Monoclinic Ge4Sn4Se3STe4 from first principles

Ge4Sn4Se3STe4 was derived from PbSnSTe (R3m; itself made from PbS by substitution) by replacing Pb by Ge, then replacing 75% of the S by Se in an ordered pattern.

Method
We optimised the atoms and lattice with plane-wave PBEsol in VASP, keeping the symmetry. We then ran the hybrid HSE06 (VASP) on the result. For comparison we relaxed it with the machine-learned potential PET-OMAD-S.

Computing times, on virtual CPUs of a shared Intel Xeon server
Method | k-points | One run
PBEsol (VASP) | 6×4×2 | 3.8 min on 4 CPUs
r2SCAN (VASP) | 6×4×2 | 4.9 min on 6 CPUs
PBE0 (VASP) | 3×2×1 | 2.3 min on 12 CPUs
HSE06 (VASP) | 3×2×1 | 2.4 min on 12 CPUs
PET-OMAD-S | n/a | under 1 s on 1 CPU
One run is the wall time to compute the 16-atom cell from scratch, at fixed geometry with those k-points, plus any analysis of its bands, orbitals and charges, which differs between methods.

Spin-orbit coupling is left out of the properties listed below, though the crystal holds Te. The formation energy's elemental references include the S8 molecule.

Structure
The crystal is monoclinic (Pm). Its primitive cell in extended XYZ format, in Å:
16
Lattice="2.0822 0 3.6064 -6.2494 0.0001 3.6081 2.0834 -13.8645 -1.2029" pbc="T T T"
Se -4.157 -8.659 2.4
Se -0.003 -8.621 2.406
Se 0.012 -5.181 -0.007
S -2.085 -5.234 3.608
Sn -0.021 -10.166 0.012
Sn -2.069 -10.191 3.599
Sn -4.109 -6.674 4.777
Sn -2.14 -6.63 1.235
Te -4.158 -1.976 4.805
Te -2.08 -1.945 1.201
Te 2.084 -12.354 1.201
Te -2.081 -12.365 1.201
Ge -0.018 -0.025 0.011
Ge -2.083 -0.03 3.607
Ge -4.166 -3.514 2.405
Ge -0.008 -3.487 2.409

Stability
At 0 K, PET-OMAD-S finds no imaginary vibration in a supercell of 32 atoms.

Properties
Band gap (eV): PBEsol gives 0.19, HSE06 gives 0.37
Formation energy (eV/atom): PBEsol gives −0.261, PET-OMAD-S gives −0.264
Volume per atom (Å³): PBEsol gives 26.04, PET-OMAD-S gives 25.98
Bulk modulus (GPa): PET-OMAD-S gives 40

The PBEsol gap is so narrow that the bands may be crossed or inverted.